Relaxed structures from a DFT study of Pd on Hf's site in HfO2 (Pca21)

They can include metastable forms and reference structures, such as a clean host or a free molecule. Learned potentials proposed many of the starting structures, and made any amorphous part.

A periodic cell (Hf31O64Pd, charge -3, net moment 1 μB), relaxed in HSE06:
96
Lattice="10.4923 0 0 5.2462 -10.0601 0 5.2462 0 -10.1175" pbc="T T T"
Hf 15.91 -3.873 -10.101
Hf 10.628 -3.848 -10.116
Pd 10.823 -8.591 -9.882
O 14.506 -9.88 -8.888
O 9.243 -4.826 -8.854
O 11.841 -0.222 -8.89
O 19.655 -9.901 -8.849
O 11.851 -5.29 -8.819
O 17.117 -5.242 -8.838
O 14.499 -4.856 -8.841
O 6.676 -0.228 -8.804
O 16.417 -7.917 -8.288
O 8.558 -7.173 -8.252
O 13.741 -7.224 -8.29
O 5.935 -2.873 -8.286
O 11.192 -2.897 -8.294
O 8.575 -2.186 -8.292
O 13.823 -2.212 -8.297
Hf 18.204 -8.925 -7.645
Hf 15.552 -6.215 -7.591
Hf 7.685 -3.866 -7.596
Hf 12.937 -3.883 -7.581
Hf 10.307 -1.186 -7.627
Hf 5.069 -1.115 -7.649
Hf 12.918 -8.935 -7.543
Hf 10.288 -6.238 -7.501
O 11.083 -8.069 -7.414
O 14.366 -9.894 -6.363
O 11.738 -0.213 -6.384
O 9.106 -9.859 -6.341
O 11.723 -5.251 -6.281
O 6.441 -5.233 -6.32
O 9.08 -4.848 -6.325
O 14.332 -4.842 -6.32
O 6.514 -0.302 -6.291
O 7.202 -7.908 -5.793
O 15.063 -7.186 -5.787
O 12.422 -2.878 -5.766
O 4.553 -2.168 -5.788
O 9.81 -2.179 -5.79
O 7.196 -2.909 -5.748
O 9.795 -7.074 -5.561
O 12.605 -8.021 -5.489
Hf 10.719 -8.837 -5.154
Hf 15.933 -8.903 -5.109
Hf 5.419 -3.845 -5.053
Hf 8.056 -1.187 -5.055
Hf 13.312 -1.164 -5.082
Hf 8.01 -6.212 -5.012
Hf 13.317 -6.206 -5.006
Hf 10.666 -3.856 -5.028
O 11.882 -0.176 -3.885
O 9.286 -9.855 -3.844
O 14.536 -9.855 -3.848
O 6.666 -5.183 -3.773
O 11.909 -5.212 -3.773
O 9.277 -4.82 -3.777
O 14.54 -4.846 -3.79
O 6.65 -0.204 -3.797
O 5.95 -7.872 -3.333
O 3.323 -2.159 -3.266
O 8.582 -2.188 -3.278
O 11.162 -7.908 -3.205
O 8.551 -7.175 -3.208
O 13.818 -7.162 -3.185
O 11.186 -2.855 -3.232
O 5.941 -2.838 -3.247
Hf 12.942 -8.895 -2.553
Hf 5.074 -1.127 -2.556
Hf 7.661 -8.911 -2.544
Hf 5.084 -6.237 -2.478
Hf 10.304 -6.219 -2.527
Hf 7.697 -3.832 -2.513
Hf 12.933 -3.833 -2.508
Hf 10.327 -1.118 -2.484
O 14.19 -10.03 -1.407
O 1.416 -0.398 -1.416
O 9.127 -9.812 -1.29
O 11.708 -5.233 -1.265
O 3.835 -4.761 -1.272
O 9.07 -4.835 -1.256
O 6.421 -0.178 -1.279
O 6.451 -5.171 -1.247
O 7.248 -7.797 -0.885
O 12.427 -7.919 -0.689
O 4.504 -7.063 -0.737
O 9.827 -7.146 -0.663
O 1.937 -2.92 -0.654
O 7.149 -2.851 -0.707
O 9.802 -2.195 -0.704
O 4.534 -2.142 -0.723
Hf 10.651 -8.885 -0.023
Hf 8.004 -6.216 -0.009
Hf 13.318 -6.21 -0.01
Hf 2.767 -1.131 -0.033
Hf 8.053 -1.145 -0.012

A periodic cell (Hf31O64Pd, charge -4), relaxed in HSE06:
96
Lattice="10.4923 0 0 5.2462 -10.0601 0 5.2462 0 -10.1175" pbc="T T T"
Hf 15.897 -3.884 -10.09
Hf 10.613 -3.805 -10.091
Hf 13.308 -1.133 -10.107
Hf 13.209 -6.251 -10.045
Pd 11.296 -8.049 -9.626
O 14.478 -9.882 -8.889
O 9.265 -4.855 -8.852
O 11.823 -0.222 -8.893
O 19.64 -9.936 -8.817
O 17.128 -5.25 -8.837
O 11.89 -5.178 -8.797
O 14.512 -4.867 -8.836
O 6.691 -0.404 -8.72
O 16.419 -7.93 -8.291
O 8.547 -7.175 -8.263
O 5.919 -2.925 -8.261
O 11.208 -2.863 -8.27
O 8.61 -2.24 -8.322
O 13.838 -2.235 -8.306
O 13.794 -7.185 -8.202
Hf 18.223 -8.936 -7.654
Hf 12.879 -8.932 -7.582
O 11.022 -8.11 -7.589
Hf 15.573 -6.222 -7.585
Hf 7.684 -3.873 -7.593
Hf 12.958 -3.87 -7.559
Hf 10.291 -1.184 -7.626
Hf 5.074 -1.125 -7.637
Hf 10.31 -6.231 -7.537
O 14.351 -9.908 -6.367
O 11.749 -0.239 -6.392
O 9.107 -9.867 -6.314
O 11.723 -5.253 -6.281
O 6.459 -5.244 -6.3
O 9.088 -4.847 -6.322
O 14.352 -4.839 -6.303
O 6.487 -0.269 -6.247
O 7.207 -7.921 -5.819
O 15.067 -7.2 -5.79
O 7.193 -2.896 -5.763
O 4.551 -2.191 -5.772
O 9.81 -2.185 -5.782
O 12.426 -2.892 -5.74
O 12.535 -7.978 -5.584
O 9.814 -7.11 -5.642
Hf 10.702 -8.857 -5.1
Hf 15.926 -8.923 -5.146
Hf 13.318 -1.186 -5.077
Hf 8.035 -6.231 -5.035
Hf 13.33 -6.218 -5.017
Hf 5.431 -3.867 -5.033
Hf 10.668 -3.866 -5.021
Hf 8.055 -1.184 -5.043
O 11.886 -0.205 -3.89
O 9.301 -9.891 -3.83
O 14.552 -9.876 -3.849
O 6.716 -5.188 -3.763
O 11.926 -5.221 -3.768
O 14.575 -4.872 -3.764
O 9.301 -4.85 -3.771
O 6.676 -0.188 -3.766
O 5.944 -7.89 -3.436
O 8.612 -7.24 -3.306
O 5.945 -2.826 -3.255
O 8.582 -2.207 -3.279
O 11.174 -7.902 -3.207
O 13.829 -7.198 -3.249
O 11.184 -2.864 -3.221
O 3.318 -2.175 -3.248
Hf 7.645 -8.919 -2.593
Hf 12.958 -8.877 -2.515
Hf 10.284 -6.229 -2.505
Hf 12.941 -3.856 -2.499
Hf 7.69 -3.837 -2.481
Hf 5.075 -1.142 -2.532
Hf 10.325 -1.126 -2.473
Hf 5.133 -6.31 -2.44
O 14.183 -10.044 -1.401
O 1.359 -0.307 -1.383
O 9.079 -9.788 -1.288
O 11.685 -5.24 -1.255
O 6.398 -0.167 -1.268
O 7.112 -7.549 -1.216
O 6.377 -5.093 -1.23
O 9.04 -4.854 -1.25
O 3.808 -4.764 -1.238
O 4.383 -7.181 -0.844
O 12.364 -7.905 -0.697
O 9.753 -7.18 -0.653
O 1.912 -2.9 -0.668
O 7.133 -2.812 -0.709
O 9.793 -2.21 -0.706
O 4.514 -2.118 -0.725
Hf 10.628 -8.896 -0.014
Hf 13.328 -6.23 -0.011
Hf 2.717 -1.114 -0.032

A periodic cell (Hf31O64Pd, charge -2), relaxed in HSE06:
96
Lattice="10.4923 0 0 5.2462 -10.0601 0 5.2462 0 -10.1175" pbc="T T T"
Hf 18.554 -6.226 -10.108
Pd 10.775 -8.688 -9.934
O 14.516 -9.88 -8.896
O 19.732 -9.799 -8.943
O 9.245 -4.805 -8.851
O 11.877 -0.199 -8.899
O 6.629 -0.086 -8.913
O 11.857 -5.281 -8.82
O 17.121 -5.232 -8.842
O 14.494 -4.838 -8.849
O 16.423 -7.897 -8.306
O 8.569 -7.157 -8.251
O 13.757 -7.202 -8.292
O 11.195 -2.879 -8.321
O 5.947 -2.835 -8.317
O 8.55 -2.144 -8.295
O 13.817 -2.144 -8.305
Hf 18.201 -8.893 -7.651
Hf 5.075 -1.095 -7.68
Hf 15.557 -6.199 -7.588
Hf 7.687 -3.851 -7.597
Hf 12.941 -3.855 -7.585
Hf 10.318 -1.174 -7.629
Hf 12.943 -8.9 -7.542
Hf 10.29 -6.201 -7.483
O 11.122 -8.006 -7.445
O 14.376 -9.879 -6.371
O 9.114 -9.848 -6.387
O 6.529 -0.289 -6.351
O 11.741 -0.196 -6.394
O 6.44 -5.216 -6.321
O 11.726 -5.224 -6.281
O 9.071 -4.837 -6.315
O 14.329 -4.829 -6.321
O 7.199 -7.897 -5.801
O 15.067 -7.176 -5.785
O 7.187 -2.9 -5.756
O 12.417 -2.859 -5.786
O 4.559 -2.151 -5.817
O 9.811 -2.175 -5.809
O 9.79 -7.075 -5.551
O 12.609 -8.021 -5.487
Hf 10.72 -8.832 -5.168
Hf 15.931 -8.902 -5.112
Hf 5.412 -3.831 -5.056
Hf 8.059 -1.184 -5.077
Hf 13.316 -1.155 -5.104
Hf 8.003 -6.205 -5.008
Hf 13.32 -6.199 -5.003
Hf 10.667 -3.845 -5.023
O 14.533 -9.861 -3.865
O 9.275 -9.848 -3.862
O 11.89 -0.171 -3.895
O 6.649 -5.197 -3.769
O 11.913 -5.215 -3.774
O 14.545 -4.853 -3.782
O 9.275 -4.832 -3.778
O 6.638 -0.213 -3.829
O 5.945 -7.894 -3.303
O 5.946 -2.845 -3.25
O 3.33 -2.174 -3.295
O 8.59 -2.204 -3.304
O 11.151 -7.915 -3.216
O 8.511 -7.17 -3.159
O 13.824 -7.167 -3.172
O 11.198 -2.866 -3.233
Hf 12.932 -8.902 -2.578
Hf 5.068 -1.132 -2.581
Hf 7.651 -8.934 -2.536
Hf 5.09 -6.25 -2.478
Hf 10.3 -6.224 -2.532
Hf 7.701 -3.839 -2.525
Hf 12.946 -3.846 -2.509
Hf 10.323 -1.133 -2.507
O 14.181 -10.04 -1.438
O 1.422 -0.433 -1.439
O 9.125 -9.825 -1.298
O 11.701 -5.248 -1.265
O 3.842 -4.851 -1.264
O 9.072 -4.838 -1.256
O 6.414 -0.188 -1.294
O 6.462 -5.206 -1.244
O 4.524 -2.172 -0.751
O 7.139 -7.893 -0.74
O 12.42 -7.916 -0.705
O 4.546 -7.172 -0.673
O 9.778 -7.173 -0.681
O 1.956 -2.941 -0.662
O 7.154 -2.859 -0.721
O 9.804 -2.192 -0.718
Hf 2.782 -1.146 -0.053
Hf 10.655 -8.889 -0.034
Hf 8.009 -6.211 -0.008
Hf 5.391 -3.861 -0.002
Hf 10.669 -3.871 -0.002
Hf 8.045 -1.148 -0.045

A periodic cell (Hf31O64Pd, charge +2), relaxed in DD-RSH-CAM:
96
Lattice="10.4923 0 0 5.2462 -10.0601 0 5.2462 0 -10.1175" pbc="T T T"
Hf 15.906 -8.861 -10.096
Hf 13.336 -6.044 -10.064
Hf 10.66 -3.876 -10.111
Hf 15.892 -3.81 -10.11
Hf 8.084 -1.224 -10.116
Hf 18.371 -6.139 -10.021
Pd 11 -9.044 -9.766
O 19.989 -9.959 -8.935
O 14.598 -9.893 -8.856
O 11.867 -5.221 -8.829
O 17.108 -5.175 -8.81
O 9.246 -4.822 -8.842
O 14.498 -4.819 -8.839
O 11.998 -0.107 -8.846
O 6.759 -0.24 -8.749
O 16.479 -7.806 -8.359
O 8.635 -7.221 -8.411
O 13.806 -7.205 -8.354
O 11.216 -2.835 -8.361
O 5.964 -2.85 -8.31
O 8.595 -2.164 -8.316
O 13.826 -2.151 -8.274
O 11.165 -7.976 -8.151
Hf 18.216 -8.833 -7.57
Hf 10.287 -6.172 -7.554
Hf 10.353 -1.181 -7.569
Hf 13.02 -8.852 -7.477
Hf 15.547 -6.192 -7.542
Hf 7.702 -3.819 -7.548
Hf 12.914 -3.822 -7.542
Hf 5.092 -1.218 -7.524
O 9.07 -9.884 -6.356
O 14.348 -9.897 -6.32
O 6.43 -5.201 -6.308
O 11.672 -5.196 -6.292
O 9.053 -4.872 -6.317
O 14.297 -4.848 -6.307
O 6.473 -0.177 -6.291
O 11.704 -0.172 -6.317
O 7.133 -7.86 -5.841
O 12.402 -7.872 -5.75
O 9.741 -7.221 -5.801
O 14.982 -7.23 -5.819
O 7.131 -2.837 -5.791
O 12.368 -2.841 -5.787
O 4.505 -2.172 -5.757
O 9.759 -2.203 -5.821
Hf 10.651 -8.883 -5.059
Hf 15.895 -8.89 -5.065
Hf 5.404 -3.833 -5.052
Hf 13.262 -1.18 -5.065
Hf 8.023 -6.217 -5.044
Hf 13.264 -6.187 -5.014
Hf 10.641 -3.838 -5.002
Hf 8.038 -1.172 -5.04
O 9.241 -9.868 -3.812
O 14.521 -9.87 -3.827
O 6.645 -5.193 -3.802
O 11.908 -5.211 -3.757
O 9.269 -4.88 -3.786
O 14.521 -4.823 -3.79
O 6.628 -0.197 -3.784
O 11.884 -0.2 -3.783
O 6.015 -7.856 -3.347
O 11.181 -7.869 -3.276
O 5.956 -2.845 -3.26
O 3.312 -2.178 -3.258
O 8.604 -2.206 -3.309
O 8.551 -7.224 -3.246
O 13.893 -7.214 -3.227
O 11.206 -2.862 -3.219
Hf 7.69 -8.946 -2.608
Hf 5.144 -6.163 -2.643
Hf 12.926 -8.894 -2.538
Hf 10.296 -6.218 -2.52
Hf 12.932 -3.855 -2.503
Hf 7.7 -3.825 -2.528
Hf 5.06 -1.174 -2.535
Hf 10.268 -1.141 -2.485
O 14.127 -10.04 -1.388
O 8.987 -9.872 -1.262
O 6.484 -5.194 -1.28
O 9.09 -4.804 -1.256
O 11.65 -5.211 -1.229
O 3.849 -5.102 -1.239
O 1.155 -0.145 -1.206
O 6.339 -0.146 -1.245
O 5.41 -7.451 -0.781
O 4.498 -2.245 -0.777
O 12.458 -7.839 -0.75
O 6.808 -7.712 -0.703
O 9.637 -7.243 -0.745
O 1.929 -2.893 -0.704
O 7.141 -2.845 -0.743
O 9.77 -2.19 -0.731
Hf 8.029 -1.181 -0.003

A periodic cell (Hf31O64Pd, charge +1, net moment 1 μB), relaxed in DD-RSH-CAM:
96
Lattice="10.4923 0 0 5.2462 -10.0601 0 5.2462 0 -10.1175" pbc="T T T"
Hf 15.912 -8.878 -10.098
Hf 13.31 -6.175 -10.075
Hf 10.669 -3.873 -10.111
Hf 15.888 -3.842 -10.113
Hf 18.448 -6.187 -10.044
Pd 10.958 -8.891 -9.864
O 19.924 -9.878 -8.955
O 14.586 -9.886 -8.857
O 6.731 -0.114 -8.852
O 11.9 -5.215 -8.828
O 17.146 -5.183 -8.83
O 9.277 -4.828 -8.845
O 14.527 -4.838 -8.839
O 11.976 -0.138 -8.849
O 11.219 -2.837 -8.352
O 16.479 -7.839 -8.338
O 8.591 -7.169 -8.302
O 13.843 -7.188 -8.292
O 5.981 -2.814 -8.342
O 8.585 -2.148 -8.318
O 13.84 -2.149 -8.303
O 11.182 -7.886 -8.202
Hf 18.218 -8.846 -7.582
Hf 15.575 -6.19 -7.551
Hf 7.7 -3.823 -7.561
Hf 12.941 -3.828 -7.561
Hf 5.078 -1.17 -7.584
Hf 10.36 -1.171 -7.579
Hf 13.019 -8.85 -7.52
Hf 10.297 -6.149 -7.531
O 9.085 -9.869 -6.358
O 14.355 -9.875 -6.332
O 6.444 -5.187 -6.31
O 11.691 -5.184 -6.293
O 9.059 -4.846 -6.31
O 14.31 -4.842 -6.311
O 6.479 -0.172 -6.344
O 11.715 -0.169 -6.316
O 7.154 -7.869 -5.805
O 12.41 -7.874 -5.767
O 9.769 -7.199 -5.763
O 15.019 -7.205 -5.779
O 7.137 -2.837 -5.799
O 12.387 -2.831 -5.793
O 4.522 -2.16 -5.795
O 9.774 -2.183 -5.821
Hf 10.655 -8.891 -5.059
Hf 15.916 -8.884 -5.051
Hf 5.406 -3.824 -5.051
Hf 8.044 -1.172 -5.065
Hf 13.277 -1.161 -5.053
Hf 8.033 -6.212 -5.032
Hf 13.277 -6.19 -5.027
Hf 10.652 -3.826 -5.011
O 9.264 -9.874 -3.809
O 14.521 -9.877 -3.838
O 6.645 -5.208 -3.785
O 11.915 -5.207 -3.769
O 9.282 -4.872 -3.786
O 14.531 -4.84 -3.794
O 6.638 -0.204 -3.811
O 11.897 -0.184 -3.767
O 5.974 -7.87 -3.275
O 11.183 -7.879 -3.275
O 5.953 -2.861 -3.255
O 3.326 -2.192 -3.278
O 8.591 -2.225 -3.327
O 8.549 -7.209 -3.218
O 13.854 -7.214 -3.227
O 11.207 -2.858 -3.237
Hf 12.919 -8.909 -2.551
Hf 5.104 -6.182 -2.604
Hf 7.668 -8.898 -2.5
Hf 10.311 -6.216 -2.517
Hf 12.938 -3.857 -2.503
Hf 7.705 -3.846 -2.527
Hf 5.056 -1.177 -2.538
Hf 10.27 -1.152 -2.502
O 14.124 -10.058 -1.411
O 9.02 -9.926 -1.276
O 9.059 -4.856 -1.256
O 6.354 -0.159 -1.259
O 6.432 -5.285 -1.237
O 11.673 -5.209 -1.24
O 3.831 -5.005 -1.248
O 1.099 -0.122 -1.229
O 7.141 -2.871 -0.752
O 4.503 -2.24 -0.763
O 12.469 -7.873 -0.737
O 4.651 -7.461 -0.672
O 9.773 -7.219 -0.727
O 1.91 -2.858 -0.732
O 9.757 -2.217 -0.748
O 7.206 -7.94 -0.594
Hf 2.823 -1.211 -0.001
Hf 8.031 -1.182 -0.016

A periodic cell (Hf31O64Pd), relaxed in DD-RSH-CAM:
96
Lattice="10.4923 0 0 5.2462 -10.0601 0 5.2462 0 -10.1175" pbc="T T T"
Hf 15.897 -8.875 -10.104
Hf 18.56 -6.264 -10.077
Hf 13.298 -6.164 -10.082
Hf 10.668 -3.862 -10.112
Pd 10.909 -8.815 -9.887
O 19.888 -9.84 -8.952
O 14.557 -9.883 -8.856
O 11.951 -0.15 -8.854
O 6.697 -0.094 -8.871
O 11.91 -5.197 -8.826
O 17.169 -5.209 -8.846
O 9.29 -4.819 -8.829
O 14.535 -4.833 -8.84
O 16.461 -7.864 -8.319
O 8.58 -7.168 -8.269
O 13.836 -7.187 -8.301
O 5.981 -2.817 -8.347
O 11.222 -2.832 -8.342
O 8.572 -2.151 -8.321
O 13.837 -2.138 -8.292
O 11.182 -7.862 -8.217
Hf 18.212 -8.861 -7.587
Hf 15.584 -6.193 -7.565
Hf 7.695 -3.843 -7.575
Hf 12.949 -3.828 -7.556
Hf 5.079 -1.158 -7.603
Hf 10.343 -1.171 -7.587
Hf 13.004 -8.855 -7.539
Hf 10.3 -6.14 -7.536
O 9.089 -9.873 -6.359
O 14.344 -9.879 -6.335
O 6.444 -5.2 -6.31
O 11.693 -5.179 -6.3
O 9.057 -4.847 -6.303
O 14.318 -4.844 -6.304
O 6.475 -0.175 -6.348
O 11.712 -0.177 -6.326
O 7.163 -7.882 -5.795
O 12.409 -7.873 -5.779
O 9.78 -7.197 -5.758
O 15.024 -7.218 -5.795
O 7.144 -2.85 -5.795
O 12.395 -2.836 -5.786
O 4.536 -2.169 -5.796
O 9.781 -2.185 -5.825
Hf 10.662 -8.886 -5.059
Hf 15.916 -8.893 -5.055
Hf 8.046 -1.184 -5.062
Hf 13.292 -1.169 -5.058
Hf 8.031 -6.216 -5.023
Hf 13.299 -6.2 -5.021
Hf 5.408 -3.846 -5.03
Hf 10.655 -3.831 -5.011
O 9.272 -9.878 -3.81
O 14.533 -9.886 -3.837
O 6.664 -5.21 -3.779
O 11.919 -5.212 -3.783
O 9.294 -4.88 -3.784
O 14.545 -4.872 -3.767
O 6.651 -0.199 -3.807
O 11.908 -0.194 -3.786
O 5.968 -7.883 -3.278
O 11.18 -7.887 -3.274
O 5.959 -2.854 -3.252
O 3.334 -2.2 -3.281
O 8.597 -2.233 -3.331
O 8.55 -7.215 -3.215
O 13.835 -7.224 -3.24
O 11.208 -2.862 -3.24
Hf 7.655 -8.906 -2.505
Hf 12.925 -8.906 -2.526
Hf 5.088 -6.26 -2.477
Hf 10.32 -6.221 -2.513
Hf 7.704 -3.859 -2.525
Hf 12.949 -3.873 -2.511
Hf 5.057 -1.179 -2.533
Hf 10.279 -1.16 -2.494
O 8.864 -0.03 -1.418
O 9.013 -9.916 -1.274
O 11.699 -5.221 -1.261
O 9.08 -4.852 -1.256
O 6.345 -0.163 -1.258
O 1.1 -0.109 -1.254
O 6.469 -5.231 -1.244
O 3.837 -4.928 -1.236
O 7.141 -2.854 -0.75
O 12.399 -7.888 -0.731
O 4.607 -7.315 -0.661
O 9.754 -7.215 -0.725
O 1.909 -2.846 -0.747
O 4.506 -2.214 -0.746
O 9.768 -2.225 -0.732
O 7.181 -7.912 -0.619
Hf 10.674 -3.864 -0.003
Hf 2.793 -1.193 -0.001
Hf 8.03 -1.183 -0.01

A periodic cell (Hf31O64Pd, charge -1, net moment 1 μB), relaxed in DD-RSH-CAM:
96
Lattice="10.4923 0 0 5.2462 -10.0601 0 5.2462 0 -10.1175" pbc="T T T"
Hf 13.275 -6.198 -10.098
Hf 18.54 -6.238 -10.086
Hf 10.653 -3.856 -10.115
Hf 15.916 -3.866 -10.111
Pd 10.774 -8.745 -9.893
O 14.519 -9.881 -8.871
O 19.777 -9.8 -8.922
O 11.903 -0.173 -8.878
O 6.626 -0.094 -8.901
O 11.892 -5.21 -8.836
O 17.142 -5.213 -8.836
O 9.267 -4.81 -8.841
O 14.516 -4.837 -8.843
O 16.446 -7.877 -8.318
O 8.568 -7.158 -8.262
O 13.826 -7.198 -8.31
O 5.955 -2.828 -8.322
O 11.206 -2.848 -8.331
O 8.554 -2.143 -8.302
O 13.824 -2.135 -8.307
O 11.216 -7.857 -7.995
Hf 12.967 -8.87 -7.556
Hf 18.197 -8.873 -7.613
Hf 15.571 -6.195 -7.572
Hf 7.686 -3.835 -7.58
Hf 12.948 -3.835 -7.571
Hf 10.32 -1.171 -7.602
Hf 5.075 -1.126 -7.634
Hf 10.295 -6.148 -7.526
O 9.096 -9.86 -6.358
O 11.719 -0.178 -6.366
O 14.35 -9.881 -6.341
O 6.44 -5.199 -6.31
O 11.702 -5.189 -6.297
O 9.056 -4.837 -6.3
O 14.316 -4.841 -6.312
O 6.479 -0.196 -6.345
O 7.17 -7.882 -5.797
O 15.038 -7.201 -5.788
O 7.157 -2.86 -5.778
O 12.403 -2.842 -5.788
O 4.545 -2.162 -5.81
O 9.794 -2.18 -5.81
O 12.466 -7.925 -5.683
O 9.792 -7.167 -5.704
Hf 10.679 -8.875 -5.068
Hf 15.921 -8.898 -5.076
Hf 8.054 -1.182 -5.063
Hf 13.302 -1.167 -5.075
Hf 8.03 -6.218 -5.018
Hf 13.304 -6.203 -5.019
Hf 5.409 -3.842 -5.041
Hf 10.663 -3.838 -5.014
O 11.906 -0.167 -3.861
O 9.282 -9.884 -3.816
O 14.538 -9.883 -3.838
O 6.667 -5.207 -3.776
O 11.923 -5.213 -3.778
O 9.295 -4.868 -3.779
O 14.553 -4.873 -3.771
O 6.659 -0.199 -3.807
O 5.957 -7.896 -3.271
O 5.96 -2.853 -3.254
O 3.337 -2.194 -3.283
O 8.601 -2.222 -3.314
O 11.18 -7.904 -3.242
O 8.548 -7.213 -3.206
O 13.833 -7.21 -3.221
O 11.212 -2.865 -3.236
Hf 7.653 -8.937 -2.506
Hf 12.947 -8.91 -2.532
Hf 5.088 -6.258 -2.476
Hf 10.312 -6.227 -2.516
Hf 7.707 -3.853 -2.522
Hf 12.953 -3.863 -2.502
Hf 5.071 -1.169 -2.541
Hf 10.325 -1.152 -2.495
O 14.199 -10.036 -1.396
O 1.356 -0.361 -1.379
O 9.105 -9.858 -1.273
O 11.694 -5.239 -1.258
O 9.069 -4.857 -1.255
O 6.409 -0.181 -1.274
O 6.458 -5.217 -1.247
O 3.837 -4.898 -1.249
O 4.512 -2.189 -0.75
O 7.113 -7.909 -0.673
O 12.4 -7.9 -0.722
O 4.547 -7.239 -0.652
O 9.756 -7.203 -0.711
O 1.943 -2.923 -0.684
O 7.146 -2.851 -0.74
O 9.786 -2.21 -0.726
Hf 10.651 -8.89 -0.007
Hf 2.771 -1.163 -0.038
Hf 8.042 -1.16 -0.026

A periodic cell (Hf31O64Pd, charge -2, net moment 2 μB), relaxed in DD-RSH-CAM:
96
Lattice="10.4923 0 0 5.2462 -10.0601 0 5.2462 0 -10.1175" pbc="T T T"
Hf 18.556 -6.221 -10.114
Hf 15.914 -3.866 -10.101
Hf 13.29 -1.161 -10.113
Pd 10.735 -8.751 -9.916
O 14.514 -9.883 -8.865
O 9.267 -4.83 -8.852
O 11.867 -0.197 -8.873
O 19.692 -9.901 -8.838
O 11.891 -5.224 -8.849
O 17.138 -5.22 -8.841
O 14.522 -4.852 -8.845
O 6.678 -0.228 -8.797
O 16.445 -7.895 -8.308
O 8.567 -7.178 -8.282
O 13.825 -7.22 -8.33
O 5.945 -2.863 -8.3
O 11.205 -2.865 -8.315
O 8.583 -2.186 -8.306
O 13.83 -2.199 -8.305
O 11.215 -7.876 -8.011
Hf 12.939 -8.896 -7.565
Hf 18.204 -8.903 -7.62
Hf 15.569 -6.209 -7.587
Hf 7.687 -3.851 -7.585
Hf 12.945 -3.862 -7.577
Hf 10.312 -1.18 -7.606
Hf 5.074 -1.141 -7.614
Hf 10.3 -6.181 -7.548
O 11.719 -0.189 -6.36
O 9.093 -9.863 -6.32
O 14.341 -9.892 -6.337
O 6.44 -5.211 -6.317
O 11.698 -5.205 -6.303
O 14.32 -4.853 -6.32
O 9.061 -4.844 -6.309
O 6.461 -0.197 -6.296
O 7.175 -7.888 -5.8
O 15.033 -7.208 -5.802
O 7.163 -2.86 -5.78
O 12.41 -2.855 -5.776
O 4.541 -2.172 -5.788
O 9.793 -2.179 -5.797
O 12.463 -7.928 -5.682
O 9.796 -7.171 -5.72
Hf 10.675 -8.875 -5.052
Hf 15.926 -8.896 -5.079
Hf 13.299 -1.169 -5.06
Hf 8.035 -6.219 -5.03
Hf 13.3 -6.208 -5.029
Hf 5.416 -3.85 -5.045
Hf 10.663 -3.841 -5.027
Hf 8.05 -1.178 -5.049
O 11.903 -0.162 -3.852
O 9.293 -9.888 -3.8
O 14.544 -9.874 -3.826
O 6.686 -5.185 -3.792
O 11.919 -5.207 -3.784
O 9.3 -4.855 -3.785
O 14.547 -4.861 -3.787
O 6.671 -0.189 -3.781
O 5.962 -7.868 -3.306
O 5.955 -2.841 -3.257
O 3.332 -2.177 -3.262
O 8.595 -2.205 -3.299
O 11.19 -7.895 -3.234
O 8.583 -7.21 -3.249
O 13.824 -7.204 -3.248
O 11.202 -2.853 -3.241
Hf 7.662 -8.899 -2.502
Hf 12.955 -8.898 -2.515
Hf 5.075 -6.24 -2.478
Hf 10.321 -6.216 -2.52
Hf 7.702 -3.844 -2.52
Hf 12.945 -3.846 -2.508
Hf 5.076 -1.16 -2.522
Hf 10.33 -1.142 -2.485
O 14.207 -10.027 -1.373
O 1.347 -0.331 -1.362
O 9.103 -9.842 -1.266
O 6.448 -5.178 -1.265
O 11.705 -5.223 -1.266
O 3.831 -4.8 -1.264
O 9.071 -4.849 -1.265
O 6.413 -0.169 -1.264
O 7.198 -7.821 -0.804
O 12.406 -7.903 -0.711
O 9.808 -7.174 -0.708
O 4.489 -7.127 -0.749
O 1.928 -2.902 -0.682
O 7.144 -2.843 -0.735
O 4.524 -2.159 -0.728
O 9.787 -2.208 -0.718
Hf 10.646 -8.884 -0.002
Hf 8.029 -6.206 -0.004
Hf 5.399 -3.847 -0.001
Hf 2.759 -1.147 -0.017
